Relaxed structures: SnGe3SSe3

One point defect at a time was put into SnGe3SSe3: Ge vacancy (next to 3 S and 3 Se); Se vacancy (site 2 of 3); Sn vacancy. The perfect cell has 32 atoms. Its lattice was held, and the atoms relaxed.

SnGe3SSe3 (R3m), relaxed in r2SCAN (VASP):
{"group": "R3m", "cell": {"a": 3.936, "c": 43.158}, "sites": [["Ge", "3a", 0, 0, 0.4897], ["Ge", "3a", 0, 0, 0.7474], ["Ge", "3a", 0, 0, 0.9991], ["S", "3a", 0, 0, 0.1292], ["Se", "3a", 0, 0, 0.3832], ["Se", "3a", 0, 0, 0.635], ["Se", "3a", 0, 0, 0.8732], ["Sn", "3a", 0, 0, 0.2432]]}

A neutral Ge vacancy (next to 3 S and 3 Se) in SnGe3SSe3 (R3m), 32-atom cell, relaxed in r2SCAN (VASP):
{"group": "R3m", "cell": {"a": 7.871, "c": 43.158}, "sites": [["Ge", "3a", 0, 0, 0.5113], ["Ge", "3a", 0, 0, 0.9907], ["Ge", "9b", 0.0039, 0.502, 0.989], ["Ge", "9b", 0.0076, 0.5038, 0.4967], ["Ge", "9b", 0.0086, 0.5043, 0.2441], ["S", "3a", 0, 0, 0.6269], ["S", "9b", 0.1689, 0.3379, 0.9631], ["Se", "3a", 0, 0, 0.1322], ["Se", "3a", 0, 0, 0.3746], ["Se", "3a", 0, 0, 0.88], ["Se", "9b", 0.0004, 0.5002, 0.3766], ["Se", "9b", 0.1677, 0.3355, 0.4669], ["Se", "9b", 0.1709, 0.3418, 0.2139], ["Sn", "3a", 0, 0, 0.7489], ["Sn", "9b", 0.1671, 0.3342, 0.0787]]}

A neutral Ge vacancy (next to 3 S and 3 Se) in SnGe3SSe3 (R3m), 32-atom cell, relaxed in PBE (VASP):
{"group": "R3m", "cell": {"a": 8.001, "c": 41.582}, "sites": [["Ge", "3a", 0, 0, 0.5108], ["Ge", "3a", 0, 0, 0.9925], ["Ge", "9b", 0.0076, 0.5038, 0.4983], ["Ge", "9b", 0.0086, 0.5043, 0.9895], ["Ge", "9b", 0.0099, 0.5049, 0.2465], ["S", "3a", 0, 0, 0.6259], ["S", "9b", 0.168, 0.336, 0.9621], ["Se", "3a", 0, 0, 0.1314], ["Se", "3a", 0, 0, 0.3725], ["Se", "3a", 0, 0, 0.8802], ["Se", "9b", 0.167, 0.3341, 0.7079], ["Se", "9b", 0.1687, 0.3374, 0.4656], ["Se", "9b", 0.1715, 0.343, 0.2139], ["Sn", "3a", 0, 0, 0.7497], ["Sn", "9b", 0.0006, 0.5003, 0.7458]]}

A neutral Se vacancy (site 2 of 3) in SnGe3SSe3 (R3m), 32-atom cell, relaxed in r2SCAN (VASP):
{"group": "R3m", "cell": {"a": 7.871, "c": 43.158}, "sites": [["Ge", "3a", 0, 0, 0.2474], ["Ge", "3a", 0, 0, 0.5005], ["Ge", "3a", 0, 0, 0.9902], ["Ge", "9b", 0.008, 0.504, 0.9912], ["Ge", "9b", 0.1672, 0.3344, 0.5806], ["Ge", "9b", 0.1704, 0.3407, 0.8304], ["S", "3a", 0, 0, 0.6314], ["S", "9b", 0.1671, 0.3342, 0.9629], ["Se", "3a", 0, 0, 0.1276], ["Se", "3a", 0, 0, 0.8818], ["Se", "9b", 0, 0.5, 0.1355], ["Se", "9b", 0.167, 0.3339, 0.2166], ["Se", "9b", 0.1685, 0.3369, 0.7089], ["Sn", "3a", 0, 0, 0.7447], ["Sn", "9b", 0.1807, 0.3615, 0.0754]]}

A neutral Se vacancy (site 2 of 3) in SnGe3SSe3 (R3m), 32-atom cell, relaxed in PBE (VASP):
{"group": "R3m", "cell": {"a": 8.001, "c": 41.582}, "sites": [["Ge", "3a", 0, 0, 0.2485], ["Ge", "3a", 0, 0, 0.5005], ["Ge", "3a", 0, 0, 0.9914], ["Ge", "9b", 0.005, 0.5025, 0.9918], ["Ge", "9b", 0.167, 0.3341, 0.5817], ["Ge", "9b", 0.1689, 0.3379, 0.8318], ["S", "3a", 0, 0, 0.6296], ["S", "9b", 0.1673, 0.3346, 0.962], ["Se", "3a", 0, 0, 0.1283], ["Se", "3a", 0, 0, 0.881], ["Se", "9b", 0.0002, 0.5001, 0.882], ["Se", "9b", 0.0004, 0.5002, 0.1337], ["Se", "9b", 0.1684, 0.3369, 0.7076], ["Sn", "3a", 0, 0, 0.7458], ["Sn", "9b", 0.1794, 0.3588, 0.077]]}

A neutral Sn vacancy in SnGe3SSe3 (R3m), 32-atom cell, relaxed in r2SCAN (VASP):
{"group": "R3m", "cell": {"a": 7.871, "c": 43.158}, "sites": [["Ge", "3a", 0, 0, 0.0004], ["Ge", "3a", 0, 0, 0.5068], ["Ge", "3a", 0, 0, 0.7538], ["Ge", "9b", 0.0038, 0.5019, 0.9986], ["Ge", "9b", 0.0068, 0.5034, 0.7461], ["Ge", "9b", 0.0098, 0.5049, 0.4873], ["S", "3a", 0, 0, 0.1254], ["S", "9b", 0.179, 0.3579, 0.4605], ["Se", "3a", 0, 0, 0.3814], ["Se", "3a", 0, 0, 0.6338], ["Se", "3a", 0, 0, 0.8731], ["Se", "9b", 0.1684, 0.3368, 0.968], ["Se", "9b", 0.1684, 0.3368, 0.7162], ["Se", "9b", 0.1688, 0.3377, 0.2072], ["Sn", "9b", 0.0018, 0.5009, 0.2428]]}

A neutral Sn vacancy in SnGe3SSe3 (R3m), 32-atom cell, relaxed in PBE (VASP):
{"group": "R3m", "cell": {"a": 8.001, "c": 41.582}, "sites": [["Ge", "3a", 0, 0, 0.0017], ["Ge", "3a", 0, 0, 0.5047], ["Ge", "3a", 0, 0, 0.7553], ["Ge", "9b", 0.0071, 0.5035, 0.9983], ["Ge", "9b", 0.0078, 0.5039, 0.4898], ["Ge", "9b", 0.0094, 0.5047, 0.7469], ["S", "3a", 0, 0, 0.1258], ["S", "9b", 0.1797, 0.3595, 0.4606], ["Se", "3a", 0, 0, 0.3802], ["Se", "3a", 0, 0, 0.6317], ["Se", "3a", 0, 0, 0.873], ["Se", "9b", 0.1676, 0.3351, 0.9659], ["Se", "9b", 0.1693, 0.3386, 0.2066], ["Se", "9b", 0.1694, 0.3388, 0.7147], ["Sn", "9b", 0.0032, 0.5016, 0.2448]]}
